Relaxed structures: AgCu2PS4

In AgCu2PS4, one Ag atom in 4 was replaced by Zr or Ir. All runs used one cell of 32 atoms, in which the atoms and the lattice relaxed.

AgCu2PS4 (Pmn21), relaxed in HSE06:
{"group": "Pmn2_1", "cell": {"a": 7.696, "b": 6.323, "c": 6.213}, "sites": [["Ag", "2a", 0, 0.8537, 0.998], ["Cu", "4b", 0.2475, 0.6844, 0.4961], ["P", "2a", 0, 0.1888, 0.504], ["S", "2a", 0, 0.221, 0.1732], ["S", "2a", 0, 0.8732, 0.5905], ["S", "4b", 0.218, 0.3364, 0.6252]]}

Zr substituting for Ag in AgCu2PS4 (Pmn21), 1 in 4, spin-polarized, relaxed in HSE06:
32
Lattice="0 -6.1597 6.3396 0 6.3566 6.5358 -7.6051 0.0985 6.4377" pbc="T T T"
S 0 -0.621 2.414
P 0 1.358 3.166
S 0 -4.86 5.242
S -2.064 -1.934 5.493
S -3.806 0.927 5.751
Cu -1.918 -4.118 6.245
S 0 0.851 6.24
P -3.837 -1.052 6.331
Ag 0 5.285 6.481
Cu -1.926 1.98 6.7
Zr 0 -1.354 6.917
S -3.86 -1.148 8.395
S -1.636 -3.879 8.506
S -3.745 5.11 8.493
S -5.969 2.379 8.605
S -1.705 2.317 9.009
S 0 -0.658 9.392
Ag -3.631 -5.125 9.55
Cu -1.994 -1.862 9.571
Cu -5.815 -1.707 9.611
Ag -3.974 1.133 9.648
P 0 1.427 9.726
Cu -5.611 4.397 9.67
Cu -1.79 4.551 9.709
S -5.542 -1.835 11.93
S -2.185 -2.017 11.961
S -5.42 4.241 12.059
S -3.799 1.026 12.189
Cu -5.687 -4.019 12.683
P -3.768 -0.954 12.768
Cu -5.679 2.078 13.137
S -5.9 2.415 15.447

Zr substituting for Ag in AgCu2PS4 (Pmn21), 1 in 4, spin-polarized, relaxed in PBEsol:
32
Lattice="0 -5.9999 6.1949 0 6.2072 6.4015 -7.5001 0.1036 6.2982" pbc="T T T"
S 0 -0.61 2.411
P 0 1.366 3.192
S 0 -4.756 5.155
S -2.018 -1.879 5.31
S -3.74 0.981 5.635
Cu -1.897 -3.984 6.072
S 0 0.619 6.07
P -3.822 -1.031 6.208
Ag 0 5.143 6.395
Cu -1.8 1.884 6.505
Zr 0 -1.683 6.847
S -1.631 -3.714 8.285
S -3.825 -1.018 8.313
S -5.87 2.39 8.388
S -3.675 5.085 8.416
S -1.719 2.314 8.735
S 0 -0.674 9.163
Ag -3.601 -4.894 9.374
Cu -1.986 -1.772 9.388
Cu -5.709 -1.643 9.387
Ag -3.9 1.209 9.477
P 0 1.427 9.472
Cu -5.514 4.332 9.491
Cu -1.791 4.461 9.491
S -5.482 -1.776 11.609
S -2.05 -2.004 11.686
S -5.45 4.1 11.789
S -3.761 1.085 11.933
Cu -5.603 -3.881 12.37
P -3.678 -0.927 12.506
Cu -5.701 1.987 12.803
S -5.781 2.418 15.034

Zr substituting for Ag in AgCu2PS4 (Pmn21), 1 in 4, spin-polarized, relaxed in r2SCAN:
32
Lattice="0 -6.1026 6.3001 0 6.292 6.4895 -7.5661 0.0947 6.3948" pbc="T T T"
S 0 -0.639 2.424
P 0 1.361 3.159
S 0 -4.863 5.228
S -2.033 -1.923 5.399
S -3.801 0.964 5.751
Cu -1.878 -4.04 6.192
S 0 0.81 6.19
P -3.845 -1.04 6.307
Ag 0 5.164 6.468
Cu -1.888 1.966 6.636
Zr 0 -1.439 6.847
S -1.647 -3.832 8.431
S -3.849 -1.115 8.395
S -5.919 2.366 8.526
S -3.717 5.082 8.489
S -1.714 2.3 8.919
S 0 -0.693 9.304
Ag -3.604 -5.052 9.545
Cu -1.98 -1.844 9.507
Cu -5.765 -1.701 9.532
Ag -3.962 1.145 9.64
Cu -5.586 4.354 9.601
Cu -1.801 4.496 9.627
P 0 1.41 9.65
S -5.533 -1.828 11.794
S -2.136 -2.033 11.862
S -5.43 4.165 11.957
S -3.765 1.059 12.146
Cu -5.688 -3.946 12.587
P -3.721 -0.945 12.702
Cu -5.678 2.061 13.031
S -5.852 2.395 15.314

Ir substituting for Ag in AgCu2PS4 (Pmn21), 1 in 4, spin-polarized, relaxed in HSE06:
32
Lattice="0 -6.3367 6.314 0 6.2201 6.1962 -7.5388 -0.0583 6.2551" pbc="T T T"
S 0 -0.853 2.421
P 0 1.129 2.952
S 0 1.259 5.046
S 0 -5.115 5.188
S -1.866 -1.969 5.592
S -3.813 0.759 5.717
Ag 0 5.086 6.083
Cu -1.825 -4.208 6.257
P -3.711 -1.222 6.276
Cu -1.833 1.813 6.329
Ir 0 -0.568 6.397
S -3.784 -1.471 8.319
S -3.755 4.807 8.26
S -5.865 2.027 8.511
S -1.674 -4.252 8.57
S -1.668 2.033 8.619
S 0 -0.959 8.691
P 0 1.049 9.33
Cu -1.858 -2.083 9.442
Cu -5.681 4.195 9.383
Ag -3.746 -5.463 9.514
Cu -5.717 -2.047 9.526
Ag -3.793 0.815 9.455
Cu -1.822 4.231 9.467
S -5.276 3.932 11.645
S -2.263 -2.347 11.704
S -5.672 -2.027 11.847
S -3.726 0.701 11.972
Cu -5.714 -4.266 12.512
P -3.828 -1.28 12.531
Cu -5.706 1.754 12.584
S -5.871 1.975 14.874

Ir substituting for Ag in AgCu2PS4 (Pmn21), 1 in 4, spin-polarized, relaxed in PBEsol:
32
Lattice="0 -6.1951 6.2025 0 6.1124 6.1181 -7.4134 -0.0414 6.1603" pbc="T T T"
S 0 -0.898 2.359
P 0 1.105 2.879
S 0 1.284 4.994
S 0 -4.99 5.158
S -1.782 -1.907 5.475
S -3.768 0.831 5.609
Ag 0 4.996 5.999
Cu -1.807 -4.072 6.134
P -3.671 -1.178 6.182
Ir 0 -0.56 6.273
Cu -1.79 1.735 6.262
S -3.699 4.742 8.21
S -3.714 -1.412 8.252
S -5.721 2.031 8.345
S -1.692 -4.122 8.387
S 0 -0.992 8.528
S -1.686 2.046 8.493
P 0 1.039 9.202
Cu -1.818 -2.047 9.315
Ag -3.74 0.833 9.318
Cu -5.596 4.107 9.273
Cu -1.807 4.177 9.338
Ag -3.673 -5.321 9.361
Cu -5.606 -1.977 9.38
S -2.151 -2.316 11.524
S -5.262 3.838 11.481
S -5.632 -1.948 11.635
S -3.646 0.79 11.769
Cu -5.607 -4.113 12.294
P -3.743 -1.219 12.342
Cu -5.624 1.694 12.422
S -5.727 2.005 14.653

Ir substituting for Ag in AgCu2PS4 (Pmn21), 1 in 4, spin-polarized, relaxed in r2SCAN:
32
Lattice="0 -6.2743 6.2664 0 6.1706 6.1613 -7.4979 -0.0519 6.2139" pbc="T T T"
S 0 -0.877 2.41
P 0 1.123 2.925
S 0 1.249 5.041
S 0 -5.053 5.18
S -1.84 -1.959 5.528
S -3.799 0.799 5.688
Ag 0 5.025 6.054
Cu -1.822 -4.149 6.199
P -3.702 -1.203 6.239
Cu -1.81 1.796 6.288
Ir 0 -0.592 6.353
S -3.736 4.776 8.244
S -3.762 -1.446 8.296
S -5.818 2.03 8.428
S -1.68 -4.192 8.481
S -1.674 2.044 8.55
S 0 -0.99 8.632
P 0 1.048 9.277
Cu -5.651 4.15 9.328
Cu -1.847 -2.073 9.381
Ag -3.775 0.841 9.407
Cu -1.825 4.199 9.407
Ag -3.723 -5.381 9.46
Cu -5.673 -2.023 9.459
S -2.221 -2.331 11.612
S -5.277 3.892 11.56
S -5.658 -2.011 11.741
S -3.699 0.747 11.902
Cu -5.675 -4.2 12.413
P -3.796 -1.255 12.453
Cu -5.688 1.744 12.502
S -5.824 1.992 14.764
